Computed properties of Co3CuSe4S4 (C2/m)

This crystal was built from Co3NiSe8 (C2/m) by replacing 50% of the Se by S in an ordered pattern, then replacing Ni by Cu.

How was it computed?
We optimised the atoms and lattice with plane-wave r2SCAN+rVV10 in our DFT code, keeping the symmetry. We then ran the hybrid HSE06 (our DFT code) on the result. For comparison we relaxed it with rVV10 (our DFT code).

Computing times, on virtual CPUs of a shared AMD EPYC server
Method | k-points | One run
r2SCAN+rVV10 (our DFT code) | 7×7×6 | 1.7 min on 2 CPUs
r2SCAN+rVV10 (VASP) | 7×7×6 | not given
rVV10 (our DFT code) | 7×7×6 | 1.7 min on 1 CPU
r2SCAN+rVV10 (our DFT code, second run) | 7×7×6 | 97 s on 1 CPU
HSE06 (our DFT code) | 7×7×6 | 85 s on 12 CPUs
PBEsol+DMFT (w2dynamics) | 6×6×6 | not given
One run is the wall time to compute the 12-atom cell from scratch, at fixed geometry with those k-points, plus any analysis of its bands, orbitals and charges, which differs between methods. DMFT's k-points and times are for primitive cells, which can have fewer atoms, and one run covers its bands and all the iterations of its loop.

The properties listed below are for a state with no moment on Co. The formation energy's elemental references include the S8 molecule. HSE06 tends to make a metal's bands too wide and its moments too large, so a GGA is often nearer to measurement. The density of states is a broadened average over interpolated bands, and can be 20% or more from the value at the Fermi level itself.

Where are the atoms?
The crystal is monoclinic (C2/m). Its primitive cell in extended XYZ format, in Å:
12
Lattice="4.826 -3.4495 0.0141 4.826 3.4495 0.0141 -4.7643 0 6.0147" pbc="T T T"
Co 4.826 0 0.014
Co 0.031 1.725 3.014
Co 0.031 -1.725 3.014
Cu 0 0 0
Se -1.39 0 2.258
Se 6.277 0 3.784
Se 1.327 0 3.975
Se 3.561 0 2.068
S 5.847 -1.716 1.036
S -0.96 1.716 5.007
S -0.96 -1.716 5.007
S 5.847 1.716 1.036

What is known of its stability?
At 0 K, rVV10 finds no imaginary vibration at the zone centre.

What does the calculation predict?
Property | Method and value
Formation energy (eV/atom) | r2SCAN+rVV10 gives −0.333, rVV10 gives −0.298
Volume per atom (Å³) | r2SCAN+rVV10 gives 16.73, rVV10 gives 17.65
Density of states within 0.4 eV of E_F (states/eV per atom) | r2SCAN+rVV10 gives 0.46, HSE06 gives 0.25, rVV10 gives 0.65
Highest phonon at Γ (cm⁻¹) | rVV10 gives 337

It has no band gap in r2SCAN+rVV10, and the states at the Fermi level are mainly Co d and Se p. It has none in HSE06 either. Dynamical mean-field theory (PBEsol+DMFT in w2dynamics; U = 7.3 eV and J = 0.88 eV on Co d; U = 9.4 eV and J = 0.98 eV on Cu d; a static U of 3 eV on S p and 3 eV on Se p) describes the paramagnet at 600 K. Such results depend on U and J, and some true Mott insulators stay metals. The paramagnet is a Fermi liquid. It has a mass enhancement of 1.2 and no large unscreened d moment.